Relaxed structures: MgTiO3

In a sheet of MgTiO3, one O atom in 18 was replaced by N, Cl or As. All runs used one cell of 30 atoms, in which the atoms and the in-plane lattice relaxed.

N substituting for O in a sheet of MgTiO3, 1 in 18, spin-polarized, relaxed in PBEsol:
30
Lattice="-7.7381 -4.4647 0 7.7373 -4.4633 0 0 0 17.127" pbc="T T F"
Mg -2.564 -7.405 7.026
Mg 2.579 -7.425 7.072
Mg -0.022 -3.025 7.114
O 4.242 -4.568 7.443
O -0.711 -7.443 7.497
O -3.524 -5.817 7.502
O 1.65 -5.815 7.492
O -6.077 -4.564 7.527
O -0.98 -4.648 7.466
O -3.313 -2.96 7.539
O 1.855 -2.927 7.485
O -0.891 -1.35 7.47
Ti 0.002 -8.912 8.443
Ti 2.618 -4.461 8.415
Ti -2.58 -4.483 8.518
Ti -2.539 -1.497 8.63
Ti 2.575 -1.509 8.645
Ti 0 -5.924 8.691
O 0.664 -7.427 9.649
N 3.469 -5.862 9.6
O 6.073 -4.612 9.642
O 0.889 -4.54 9.579
O -1.8 -2.985 9.588
O 3.283 -3.004 9.632
O -1.651 -5.821 9.653
O -4.193 -4.64 9.665
O 0.962 -1.306 9.661
Mg 5.154 -2.983 10.042
Mg -5.222 -3.092 10.119
Mg 0.038 -2.915 10.099

Cl substituting for O in a sheet of MgTiO3, 1 in 18, spin-polarized, relaxed in PBEsol:
30
Lattice="-7.7814 -4.3657 0 7.8939 -4.5604 0 0 0 17.127" pbc="T T F"
Mg 0.018 -3.007 6.935
Mg -5.2 -2.92 7.066
Mg -2.425 -7.241 7.299
O -0.921 -4.632 7.292
O 1.897 -2.985 7.307
O -0.904 -1.371 7.309
O -0.508 -7.478 7.375
O -3.587 -5.698 7.378
O -6.124 -4.535 7.437
O 1.847 -5.847 7.543
O -3.366 -2.84 7.564
O 4.399 -4.535 7.955
Ti 2.47 -4.297 8.381
Ti -2.322 -1.529 8.39
Ti -0.022 -5.902 8.504
Ti -2.467 -4.49 8.51
Ti 0.201 -8.815 8.555
Ti -5.099 -5.755 8.556
O -1.817 -6.192 9.294
O 0.903 -4.524 9.52
O -1.729 -3.001 9.524
O 0.845 -7.406 9.592
O 6.4 -4.806 9.602
O -4.198 -4.501 9.602
O 3.161 -2.94 9.602
O 1.006 -1.295 9.579
Mg 5.002 -3.489 9.925
Mg 0.102 -2.875 10.086
Mg -5.268 -3.058 10.228
Cl 3.715 -5.733 10.994

As substituting for O in a sheet of MgTiO3, 1 in 18, spin-polarized, relaxed in PBEsol:
30
Lattice="-7.743 -4.461 0 7.7511 -4.4751 0 0 0 17.127" pbc="T T F"
Mg -0.018 -3.035 6.908
Mg 2.592 -7.444 7.06
O -6.094 -4.605 7.338
O -0.615 -7.398 7.389
O -3.516 -5.717 7.389
O 1.822 -2.981 7.396
O -0.894 -1.407 7.383
O 1.663 -5.842 7.501
O 4.165 -4.728 7.494
O -0.923 -4.584 7.546
O -3.304 -2.962 7.485
Mg 5.158 -2.983 7.695
Ti 0.045 -8.859 8.379
Ti 2.517 -4.414 8.367
Ti -2.455 -1.531 8.413
Ti -5.165 -5.895 8.488
Ti -2.612 -4.506 8.502
Ti -0.02 -5.968 8.614
O 6.097 -4.448 9.32
O 3.458 -2.906 9.317
O -1.755 -6.04 9.505
O 0.968 -1.321 9.542
O 0.725 -7.478 9.565
O -4.249 -4.596 9.571
O 0.948 -4.59 9.596
O -1.869 -2.944 9.584
Mg 0.018 -2.939 9.961
Mg -5.288 -3.191 10.372
Mg 5.048 -3.211 10.388
As 3.676 -5.519 10.837

As substituting for O in a sheet of MgTiO3, 1 in 18, spin-polarized, relaxed in r2SCAN:
30
Lattice="-7.7557 -4.4618 0 7.7692 -4.4853 0 0 0 17.127" pbc="T T F"
Mg -0.018 -3.04 6.911
Mg 2.604 -7.45 7.031
O -6.097 -4.594 7.342
O -0.618 -7.412 7.387
O -3.52 -5.73 7.39
O 1.825 -2.992 7.383
O -0.9 -1.412 7.372
O 1.68 -5.859 7.508
O 4.18 -4.727 7.506
O -0.926 -4.595 7.527
O -3.321 -2.962 7.492
Mg -2.581 -7.447 7.691
Ti 0.056 -8.868 8.381
Ti 2.519 -4.409 8.366
Ti -2.45 -1.528 8.41
Ti -5.166 -5.893 8.485
Ti -2.609 -4.506 8.497
Ti -0.017 -5.973 8.606
O 6.115 -4.46 9.32
O 3.457 -2.912 9.321
O -1.759 -6.055 9.494
O 0.964 -1.337 9.53
O 0.739 -7.487 9.562
O -4.261 -4.591 9.566
O 0.935 -4.578 9.579
O -1.847 -2.952 9.567
Mg 0.022 -2.939 10.001
Mg -5.292 -3.182 10.37
Mg 5.047 -3.238 10.384
As 3.688 -5.539 10.924
